Crystal record: WTiSe4 (I41md)

This crystal was derived from WTiO4 (I41md; itself made from TiO2 by substitution) by replacing O by Se.

Structure relaxed by r2SCAN in the program VASP. Also run on that structure: the hybrid HSE06 (VASP). Relaxed separately: PBEsol (VASP) and the machine-learned potential PET-MAD-S 1.6.

Computing times, on virtual CPUs of a shared Intel Xeon server
Method | k-points | One run
r2SCAN (VASP) | 7×7×7 | not given
r2SCAN (GPAW) | 7×7×7 | 9 min on 8 CPUs
PBEsol (VASP) | 7×7×7 | not given
OFR2 (VASP) | 7×7×7 | not given
LAK (VASP) | 7×7×7 | not given
HSE06 (VASP) | 6×6×6 | not given
PET-MAD-S 1.6 | n/a | under 1 s on 1 CPU
PBEsol+DMFT (w2dynamics) | 6×6×6 | not given
One run is the wall time to compute the 12-atom cell from scratch, at fixed geometry with those k-points, plus any analysis of its bands, orbitals and charges, which differs between methods. HSE06 (VASP) takes its exact exchange from every second k-point along each axis. DMFT's k-points and times are for primitive cells, which can have fewer atoms, and one run covers its bands and all the iterations of its loop.

A machine-learned potential finds that this structure, once disturbed, distorts and gains at least 28 meV per atom. HSE06 tends to make a metal's bands too wide and its moments too large, so a GGA is often nearer to measurement. The density of states is a broadened average over interpolated bands, and can be 20% or more from the value at the Fermi level itself.

{"space_group": "I41md (No. 109)", "abc_angstrom": [8.73, 8.73, 6.955], "angles": [90, 90, 90], "sites": [["Se", "8b", 0.2975, 0, 0.2502], ["Se", "8b", 0.2929, 0, 0.7499], ["Ti", "4a", 0, 0, 0.2463], ["W", "4a", 0, 0, 0.7534]]}

Method | Formation energy (eV/atom) | Volume per atom (Å³) | Density of states within 0.4 eV of E_F (states/eV per atom)
r2SCAN | −0.635 | 22.09 | 0.61
HSE06 | n/a | n/a | 0.47
PBEsol | −0.552 | 21.38 | 0.62
PET-MAD-S 1.6 | n/a | 22.08 | n/a

It has no band gap in r2SCAN, and the states at the Fermi level are mainly W d, Se p and Ti d. It has none in HSE06 either. Dynamical mean-field theory (PBEsol+DMFT in w2dynamics; U = 4.6 eV and J = 0.57 eV on Ti d; a static U of 3 eV on Se p) describes the paramagnet at 600 K. Such results depend on U and J, and some true Mott insulators stay metals. The paramagnet is a Fermi liquid. It has a mass enhancement of 1.0 and no large unscreened d moment.

At 0 K, PET-MAD-S 1.6 finds a vibration that is very soft or unstable.